Computed properties of Pb3Mg3S2Se4 (Cm)

Pb3Mg3S2Se4 was modelled from Cd3Zn3S2Se4 (Cm; itself made from CdSe by substitution) by replacing Cd by Pb, then replacing Zn by Mg.

Method
r2SCAN: meta-GGA DFT (VASP), gave the structure
HSE06: hybrid DFT (VASP), at the r2SCAN geometry
PBEsol: plane-wave DFT (VASP), relaxed for itself

Computing times, on virtual CPUs of a shared Intel Xeon server
Method | k-points | One run
r2SCAN (VASP) | 6×6×2 | not given
r2SCAN (GPAW) | 6×6×2 | 29 min on 8 CPUs
PBEsol (VASP) | 6×6×2 | not given
rMS-RPBEl (VASP) | 6×6×2 | not given
mBJ (VASP) | 6×6×2 | not given
r2SCANh (VASP) | 3×3×1 | not given
HSE06 (VASP) | 3×3×1 | not given
One run is the wall time to compute the 12-atom cell from scratch, at fixed geometry with those k-points, plus any analysis of its bands, orbitals and charges, which differs between methods.

Spin-orbit coupling is left out of the properties listed below, though the crystal holds Pb. The formation energy's elemental references include the S8 molecule.

Structure
Monoclinic, Cm (No. 8), with a = 15.887 Å, b = 4.259 Å, c = 10.762 Å, β = 91.6°
S 2a (0.1508, 0, 0.4483), 2a (0.5854, 0, 0.7551)
Mg 2a (0.4749, 0, 0.9126), 2a (0.3893, 0, 0.2648), 2a (0.1094, 0, 0.2266)
Se 2a (0.8927, 0, 0.8503), 2a (0.2554, 0, 0.1247), 2a (0.5304, 0, 0.1451), 2a (0.8819, 0, 0.3936)
Pb 2a (0.7297, 0, 0.9525), 2a (0.0127, 0, 0.6246), 2a (0.7391, 0, 0.5500)

Properties
Property | r2SCAN | HSE06 | PBEsol
Band gap (eV) | 1.50 | 1.82 | 1.12
Formation energy (eV/atom) | −0.988 | n/a | −0.788
Volume per atom (Å³) | 30.33 | n/a | 29.52
Harmonic-mean electron mass (m_e) | 0.579 | n/a | 0.560

In r2SCAN the gap is indirect; the valence edge is mainly Se p, S p and Pb s; the conduction edge is mainly Pb p. mBJ in the program VASP disagrees on the harmonic-mean electron mass, giving 0.735 m_e.

Stability
At 0 K, the machine-learned potential SevenNet-l3i5 finds no imaginary vibration in a supercell of 24 atoms.